Relaxed structures: CsMg2Cd2As3

One point defect at a time was put into CsMg2Cd2As3: As vacancy (next to 4 Mg); Cd vacancy; Cs vacancy. The perfect cell has 32 atoms. Its lattice was held, and the atoms relaxed.

A neutral As vacancy (next to 4 Mg) in CsMg2Cd2As3 (P4mm), 32-atom cell, relaxed in r2SCAN (VASP):
{"group": "I4mm", "cell": {"a": 9.01, "c": 21.682}, "sites": [["As", "2a", 0, 0, 0.151], ["As", "2a", 0, 0, 0.6447], ["As", "2a", 0, 0, 0.8585], ["As", "4b", 0, 0.5, 0.1465], ["As", "4b", 0, 0.5, 0.358], ["As", "8c", 0.2499, 0.2499, 0.9925], ["Cd", "8d", 0, 0.2475, 0.0793], ["Cd", "8d", 0, 0.2515, 0.5771], ["Cs", "8c", 0.2425, 0.2425, 0.7482], ["Mg", "8d", 0, 0.2479, 0.4214], ["Mg", "8d", 0, 0.2499, 0.9199]]}

A neutral As vacancy (next to 4 Mg) in CsMg2Cd2As3 (P4mm), 32-atom cell, relaxed in PBEsol (VASP):
{"group": "I4mm", "cell": {"a": 8.952, "c": 21.226}, "sites": [["As", "2a", 0, 0, 0.1536], ["As", "2a", 0, 0, 0.6477], ["As", "2a", 0, 0, 0.8543], ["As", "4b", 0, 0.5, 0.1497], ["As", "4b", 0, 0.5, 0.3539], ["As", "8c", 0.2495, 0.2495, 0.9936], ["Cd", "8d", 0, 0.2479, 0.0804], ["Cd", "8d", 0, 0.2516, 0.5782], ["Cs", "8c", 0.2425, 0.2425, 0.7471], ["Mg", "8d", 0, 0.2474, 0.4202], ["Mg", "8d", 0, 0.2499, 0.9189]]}

A neutral Cd vacancy in CsMg2Cd2As3 (P4mm), 32-atom cell, relaxed in r2SCAN (VASP):
{"group": "Imm2", "cell": {"a": 9.01, "b": 9.01, "c": 21.682}, "sites": [["As", "4c", 0.248, 0.5, 0.6077], ["As", "4c", 0.2483, 0.5, 0.1093], ["As", "4c", 0.2484, 0.5, 0.3968], ["As", "4c", 0.2493, 0, 0.3926], ["As", "4d", 0, 0.2465, 0.2418], ["As", "4d", 0, 0.2487, 0.7445], ["Cd", "2a", 0, 0, 0.3247], ["Cd", "2a", 0, 0, 0.8316], ["Cd", "2b", 0, 0.5, 0.8266], ["Cd", "8e", 0.2307, 0.2618, 0.3271], ["Cs", "4d", 0, 0.2477, 0.4993], ["Cs", "4d", 0, 0.2537, 0.9998], ["Mg", "2a", 0, 0, 0.1691], ["Mg", "2a", 0, 0, 0.6706], ["Mg", "2b", 0, 0.5, 0.1744], ["Mg", "2b", 0, 0.5, 0.6705], ["Mg", "8e", 0.2482, 0.2505, 0.6706]]}

A neutral Cd vacancy in CsMg2Cd2As3 (P4mm), 32-atom cell, relaxed in PBEsol (VASP):
{"group": "Imm2", "cell": {"a": 8.952, "b": 8.952, "c": 21.226}, "sites": [["As", "4c", 0.2464, 0.5, 0.3993], ["As", "4c", 0.2482, 0.5, 0.6036], ["As", "4c", 0.2484, 0.5, 0.1052], ["As", "4c", 0.2492, 0, 0.3959], ["As", "4d", 0, 0.2478, 0.2435], ["As", "4d", 0, 0.2486, 0.746], ["Cd", "2a", 0, 0, 0.3261], ["Cd", "2a", 0, 0, 0.8341], ["Cd", "2b", 0, 0.5, 0.8281], ["Cd", "8e", 0.2341, 0.2608, 0.3281], ["Cs", "4d", 0, 0.2476, 0.4985], ["Cs", "4d", 0, 0.2531, 0.999], ["Mg", "2a", 0, 0, 0.1688], ["Mg", "2a", 0, 0, 0.6695], ["Mg", "2b", 0, 0.5, 0.1731], ["Mg", "2b", 0, 0.5, 0.6693], ["Mg", "8e", 0.2488, 0.2506, 0.6696]]}

A neutral Cs vacancy in CsMg2Cd2As3 (P4mm), 32-atom cell, relaxed in r2SCAN (VASP):
{"group": "I4mm", "cell": {"a": 9.01, "c": 21.682}, "sites": [["As", "2a", 0, 0, 0.2388], ["As", "2a", 0, 0, 0.7476], ["As", "4b", 0, 0.5, 0.2432], ["As", "8c", 0.2452, 0.2452, 0.396], ["As", "8c", 0.2452, 0.2452, 0.609], ["Cd", "8d", 0, 0.2484, 0.324], ["Cd", "8d", 0, 0.25, 0.8319], ["Cs", "2a", 0, 0, 0.5014], ["Cs", "4b", 0, 0.5, 0.0005], ["Mg", "8d", 0, 0.2482, 0.6726], ["Mg", "8d", 0, 0.2504, 0.1655]]}

A neutral Cs vacancy in CsMg2Cd2As3 (P4mm), 32-atom cell, relaxed in PBEsol (VASP):
{"group": "I4mm", "cell": {"a": 8.952, "c": 21.226}, "sites": [["As", "2a", 0, 0, 0.2399], ["As", "2a", 0, 0, 0.7488], ["As", "4b", 0, 0.5, 0.2444], ["As", "8c", 0.2451, 0.2451, 0.6046], ["As", "8c", 0.2456, 0.2456, 0.3995], ["Cd", "8d", 0, 0.248, 0.3257], ["Cd", "8d", 0, 0.2503, 0.8329], ["Cs", "2a", 0, 0, 0.5004], ["Cs", "4b", 0, 0.5, 0.4997], ["Mg", "8d", 0, 0.248, 0.6714], ["Mg", "8d", 0, 0.2506, 0.1644]]}
